Relaxed structures: In3AlSb4

In In3AlSb4, every Sb atom was replaced by P, As or Bi. Each began in the structure of In3AlSb4, and the atoms and the lattice relaxed within its symmetry.

In3AlSb4 (P-4m2), relaxed in r2SCAN:
{"group": "P-4m2", "cell": {"a": 4.567, "c": 12.906}, "sites": [["Al", "1d", 0, 0, 0.5], ["In", "1a", 0, 0, 0], ["In", "2f", 0.5, 0.5, 0.2573], ["Sb", "2g", 0, 0.5, 0.3871], ["Sb", "2g", 0, 0.5, 0.8713]]}

In3AlSb4 (P-4m2), relaxed in r2SCAN+D4+SOC:
{"group": "P-4m2", "cell": {"a": 4.55, "c": 12.856}, "sites": [["Al", "1d", 0, 0, 0.5], ["In", "1a", 0, 0, 0], ["In", "2f", 0.5, 0.5, 0.2574], ["Sb", "2g", 0, 0.5, 0.3871], ["Sb", "2g", 0, 0.5, 0.8713]]}

In3AlP4 (P-4m2), relaxed in r2SCAN:
{"group": "P-4m2", "cell": {"a": 4.096, "c": 11.598}, "sites": [["Al", "1d", 0, 0, 0.5], ["In", "1a", 0, 0, 0], ["In", "2f", 0.5, 0.5, 0.2597], ["P", "2g", 0, 0.5, 0.391], ["P", "2g", 0, 0.5, 0.8701]]}

In3AlP4 (P-4m2), relaxed in r2SCAN+D4+SOC:
{"group": "P-4m2", "cell": {"a": 4.082, "c": 11.556}, "sites": [["Al", "1d", 0, 0, 0.5], ["In", "1a", 0, 0, 0], ["In", "2f", 0.5, 0.5, 0.2597], ["P", "2g", 0, 0.5, 0.391], ["P", "2g", 0, 0.5, 0.8701]]}

In3AlAs4 (P-4m2), relaxed in r2SCAN:
{"group": "P-4m2", "cell": {"a": 4.239, "c": 11.996}, "sites": [["Al", "1d", 0, 0, 0.5], ["As", "2g", 0, 0.5, 0.3902], ["As", "2g", 0, 0.5, 0.8704], ["In", "1a", 0, 0, 0], ["In", "2f", 0.5, 0.5, 0.2592]]}

In3AlAs4 (P-4m2), relaxed in r2SCAN+D4+SOC:
{"group": "P-4m2", "cell": {"a": 4.224, "c": 11.951}, "sites": [["Al", "1d", 0, 0, 0.5], ["As", "2g", 0, 0.5, 0.3903], ["As", "2g", 0, 0.5, 0.8703], ["In", "1a", 0, 0, 0], ["In", "2f", 0.5, 0.5, 0.2593]]}

In3AlBi4 (P-4m2), relaxed in PBEsol:
{"group": "P-4m2", "cell": {"a": 4.696, "c": 13.209}, "sites": [["Al", "1d", 0, 0, 0.5], ["Bi", "2g", 0, 0.5, 0.3868], ["Bi", "2g", 0, 0.5, 0.8715], ["In", "1a", 0, 0, 0], ["In", "2f", 0.5, 0.5, 0.2572]]}

In3AlBi4 (P-4m2), relaxed in r2SCAN+D4+SOC:
{"group": "P-4m2", "cell": {"a": 4.703, "c": 13.317}, "sites": [["Al", "1d", 0, 0, 0.5], ["Bi", "2g", 0, 0.5, 0.3873], ["Bi", "2g", 0, 0.5, 0.8713], ["In", "1a", 0, 0, 0], ["In", "2f", 0.5, 0.5, 0.2576]]}

In3AlBi4 (P-4m2), held on the lattice of In3AlSb4, relaxed in r2SCAN:
{"group": "P-4m2", "cell": {"a": 4.567, "c": 12.906}, "sites": [["Al", "1d", 0, 0, 0.5], ["Bi", "2g", 0, 0.5, 0.3877], ["Bi", "2g", 0, 0.5, 0.8711], ["In", "1a", 0, 0, 0], ["In", "2f", 0.5, 0.5, 0.2577]]}

In3AlBi4 (P-4m2), held on the lattice of In3AlSb4, relaxed in PBEsol:
{"group": "P-4m2", "cell": {"a": 4.548, "c": 12.817}, "sites": [["Al", "1d", 0, 0, 0.5], ["Bi", "2g", 0, 0.5, 0.3877], ["Bi", "2g", 0, 0.5, 0.8712], ["In", "1a", 0, 0, 0], ["In", "2f", 0.5, 0.5, 0.2578]]}

In3AlBi4 (P-4m2), held on the lattice of In3AlSb4, relaxed in r2SCAN+D4+SOC:
{"group": "P-4m2", "cell": {"a": 4.55, "c": 12.856}, "sites": [["Al", "1d", 0, 0, 0.5], ["Bi", "2g", 0, 0.5, 0.388], ["Bi", "2g", 0, 0.5, 0.871], ["In", "1a", 0, 0, 0], ["In", "2f", 0.5, 0.5, 0.258]]}
